Relaxed structures: In2Ga2AlSb5

In In2Ga2AlSb5, every Sb atom was replaced by P or As. Each began in the structure of In2Ga2AlSb5, and the atoms and the lattice relaxed within its symmetry.

In2Ga2AlSb5 (Imm2), relaxed in r2SCAN (our DFT code):
{"group": "Imm2", "cell": {"a": 4.459, "b": 22.296, "c": 6.31}, "sites": [["Al", "2a", 0, 0, 0.9966], ["Ga", "4d", 0, 0.2009, 0.002], ["In", "4d", 0, 0.397, 0.0001], ["Sb", "2b", 0, 0.5, 0.261], ["Sb", "4d", 0, 0.1004, 0.2294], ["Sb", "4d", 0, 0.2944, 0.2646]]}

In2Ga2AlSb5 (Imm2), relaxed in PBEsol (our DFT code):
{"group": "Imm2", "cell": {"a": 4.443, "b": 22.201, "c": 6.276}, "sites": [["Al", "2a", 0, 0, 0.0032], ["Ga", "4d", 0, 0.2009, 0.9985], ["In", "4d", 0, 0.3969, 0.9998], ["Sb", "2b", 0, 0.5, 0.7395], ["Sb", "4d", 0, 0.1005, 0.77], ["Sb", "4d", 0, 0.2944, 0.7354]]}

In2Ga2AlSb5 (Imm2), relaxed in r2SCAN+D3(BJ)-ATM (our DFT code):
{"group": "Imm2", "cell": {"a": 4.44, "b": 22.202, "c": 6.283}, "sites": [["Al", "2a", 0, 0, 0.0035], ["Ga", "4d", 0, 0.2009, 0.9981], ["In", "4d", 0, 0.3969, 0.9998], ["Sb", "2b", 0, 0.5, 0.7392], ["Sb", "4d", 0, 0.1004, 0.7707], ["Sb", "4d", 0, 0.2943, 0.7352]]}

In2Ga2AlSb5 (Imm2), relaxed in r2SCANh (our DFT code):
{"group": "Imm2", "cell": {"a": 4.441, "b": 22.235, "c": 6.299}, "sites": [["Al", "2a", 0, 0, 0.0032], ["Ga", "4d", 0, 0.2009, 0.9979], ["In", "4d", 0, 0.397, 0.9998], ["Sb", "2b", 0, 0.5, 0.7394], ["Sb", "4d", 0, 0.1004, 0.7704], ["Sb", "4d", 0, 0.2945, 0.7357]]}

In2Ga2AlSb5 (Imm2), relaxed in HSE06 (our DFT code):
{"group": "Imm2", "cell": {"a": 4.454, "b": 22.288, "c": 6.314}, "sites": [["Al", "2a", 0, 0, 0.0028], ["Ga", "4d", 0, 0.2008, 0.9982], ["In", "4d", 0, 0.3973, 0.9998], ["Sb", "2b", 0, 0.5, 0.7386], ["Sb", "4d", 0, 0.1002, 0.7699], ["Sb", "4d", 0, 0.2947, 0.7364]]}

In2Ga2AlSb5 (Imm2), relaxed in LDA (CP2K):
{"group": "Imm2", "cell": {"a": 4.404, "b": 22.004, "c": 6.222}, "sites": [["Al", "2a", 0, 0, 0.9969], ["Ga", "4d", 0, 0.2009, 0.0015], ["In", "4d", 0, 0.3969, 0.0002], ["Sb", "2b", 0, 0.5, 0.2611], ["Sb", "4d", 0, 0.1004, 0.2299], ["Sb", "4d", 0, 0.2944, 0.2644]]}

In2Ga2AlP5 (Imm2), relaxed in r2SCAN+D3(BJ)-ATM (our DFT code):
{"group": "Imm2", "cell": {"a": 3.963, "b": 19.847, "c": 5.624}, "sites": [["Al", "2a", 0, 0, 0.9966], ["Ga", "4d", 0, 0.2011, 0.0026], ["In", "4d", 0, 0.3969, 0.0002], ["P", "2b", 0, 0.5, 0.2662], ["P", "4d", 0, 0.1001, 0.2238], ["P", "4d", 0, 0.2935, 0.2671]]}

In2Ga2AlP5 (Imm2), relaxed in r2SCANh (our DFT code):
{"group": "Imm2", "cell": {"a": 3.969, "b": 19.881, "c": 5.637}, "sites": [["Al", "2a", 0, 0, 0.9968], ["Ga", "4d", 0, 0.2011, 0.0026], ["In", "4d", 0, 0.397, 0.0001], ["P", "2b", 0, 0.5, 0.2659], ["P", "4d", 0, 0.1001, 0.2243], ["P", "4d", 0, 0.2936, 0.2666]]}

In2Ga2AlP5 (Imm2), relaxed in HSE06 (our DFT code):
{"group": "Imm2", "cell": {"a": 3.979, "b": 19.924, "c": 5.648}, "sites": [["Al", "2a", 0, 0, 0.0028], ["Ga", "4d", 0, 0.201, 0.9978], ["In", "4d", 0, 0.3973, 0.9999], ["P", "2b", 0, 0.5, 0.7334], ["P", "4d", 0, 0.1, 0.775], ["P", "4d", 0, 0.2939, 0.7342]]}

In2Ga2AlAs5 (Imm2), relaxed in r2SCAN (our DFT code):
{"group": "Imm2", "cell": {"a": 4.127, "b": 20.644, "c": 5.849}, "sites": [["Al", "2a", 0, 0, 0.0038], ["As", "2b", 0, 0.5, 0.7345], ["As", "4d", 0, 0.0999, 0.7746], ["As", "4d", 0, 0.2939, 0.7339], ["Ga", "4d", 0, 0.201, 0.9973], ["In", "4d", 0, 0.3971, 0.0001]]}

In2Ga2AlAs5 (Imm2), relaxed in PBEsol (our DFT code):
{"group": "Imm2", "cell": {"a": 4.121, "b": 20.606, "c": 5.83}, "sites": [["Al", "2a", 0, 0, 0.0035], ["As", "2b", 0, 0.5, 0.7351], ["As", "4d", 0, 0.1001, 0.7739], ["As", "4d", 0, 0.2939, 0.7341], ["Ga", "4d", 0, 0.2009, 0.9978], ["In", "4d", 0, 0.397, 0.9999]]}

In2Ga2AlAs5 (Imm2), relaxed in r2SCAN+D3(BJ)-ATM (our DFT code):
{"group": "Imm2", "cell": {"a": 4.111, "b": 20.567, "c": 5.827}, "sites": [["Al", "2a", 0, 0, 0.0038], ["As", "2b", 0, 0.5, 0.7346], ["As", "4d", 0, 0.0999, 0.7747], ["As", "4d", 0, 0.2938, 0.7338], ["Ga", "4d", 0, 0.2009, 0.9974], ["In", "4d", 0, 0.397, 0]]}

In2Ga2AlAs5 (Imm2), relaxed in r2SCANh (our DFT code):
{"group": "Imm2", "cell": {"a": 4.114, "b": 20.597, "c": 5.84}, "sites": [["Al", "2a", 0, 0, 0.0036], ["As", "2b", 0, 0.5, 0.7349], ["As", "4d", 0, 0.1, 0.7743], ["As", "4d", 0, 0.294, 0.7342], ["Ga", "4d", 0, 0.201, 0.9973], ["In", "4d", 0, 0.3971, 0]]}

In2Ga2AlAs5 (Imm2), relaxed in HSE06 (our DFT code):
{"group": "Imm2", "cell": {"a": 4.13, "b": 20.669, "c": 5.859}, "sites": [["Al", "2a", 0, 0, 0.0031], ["As", "2b", 0, 0.5, 0.7343], ["As", "4d", 0, 0.0998, 0.7736], ["As", "4d", 0, 0.2942, 0.735], ["Ga", "4d", 0, 0.2009, 0.9977], ["In", "4d", 0, 0.3974, 0]]}

In2Ga2AlAs5 (Imm2), relaxed in LDA (CP2K):
{"group": "Imm2", "cell": {"a": 4.093, "b": 20.463, "c": 5.79}, "sites": [["Al", "2a", 0, 0, 0.0035], ["As", "2b", 0, 0.5, 0.7342], ["As", "4d", 0, 0.0999, 0.7742], ["As", "4d", 0, 0.2939, 0.7342], ["Ga", "4d", 0, 0.2009, 0.9978], ["In", "4d", 0, 0.3971, 0]]}

In2Ga2AlAs5 (Imm2), held on the lattice of In2Ga2AlSb5, relaxed in r2SCAN (our DFT code):
{"group": "Imm2", "cell": {"a": 4.46, "b": 22.296, "c": 6.31}, "sites": [["Al", "2a", 0, 0, 0.0021], ["As", "2b", 0, 0.5, 0.7329], ["As", "4d", 0, 0.0997, 0.7717], ["As", "4d", 0, 0.2951, 0.7375], ["Ga", "4d", 0, 0.2013, 0.9958], ["In", "4d", 0, 0.3984, 0.0024]]}

In2Ga2AlAs5 (Imm2), held on the lattice of In2Ga2AlSb5, relaxed in PBEsol (our DFT code):
{"group": "Imm2", "cell": {"a": 4.443, "b": 22.201, "c": 6.276}, "sites": [["Al", "2a", 0, 0, 0.9981], ["As", "2b", 0, 0.5, 0.2665], ["As", "4d", 0, 0.0999, 0.2288], ["As", "4d", 0, 0.2951, 0.2625], ["Ga", "4d", 0, 0.2013, 0.0037], ["In", "4d", 0, 0.3983, 0.9978]]}

In2Ga2AlAs5 (Imm2), held on the lattice of In2Ga2AlSb5, relaxed in r2SCAN+D3(BJ)-ATM (our DFT code):
{"group": "Imm2", "cell": {"a": 4.44, "b": 22.203, "c": 6.283}, "sites": [["Al", "2a", 0, 0, 0.9977], ["As", "2b", 0, 0.5, 0.2669], ["As", "4d", 0, 0.0997, 0.2281], ["As", "4d", 0, 0.295, 0.2627], ["Ga", "4d", 0, 0.2013, 0.0041], ["In", "4d", 0, 0.3983, 0.9977]]}

In2Ga2AlAs5 (Imm2), held on the lattice of In2Ga2AlSb5, relaxed in r2SCANh (our DFT code):
{"group": "Imm2", "cell": {"a": 4.441, "b": 22.235, "c": 6.298}, "sites": [["Al", "2a", 0, 0, 0.0023], ["As", "2b", 0, 0.5, 0.7338], ["As", "4d", 0, 0.0998, 0.7714], ["As", "4d", 0, 0.2951, 0.7376], ["Ga", "4d", 0, 0.2013, 0.9956], ["In", "4d", 0, 0.3983, 0.0023]]}

In2Ga2AlAs5 (Imm2), held on the lattice of In2Ga2AlSb5, relaxed in HSE06 (our DFT code):
{"group": "Imm2", "cell": {"a": 4.454, "b": 22.288, "c": 6.314}, "sites": [["Al", "2a", 0, 0, 0.9983], ["As", "2b", 0, 0.5, 0.2667], ["As", "4d", 0, 0.0996, 0.2292], ["As", "4d", 0, 0.2954, 0.2616], ["Ga", "4d", 0, 0.2012, 0.0038], ["In", "4d", 0, 0.3986, 0.9978]]}
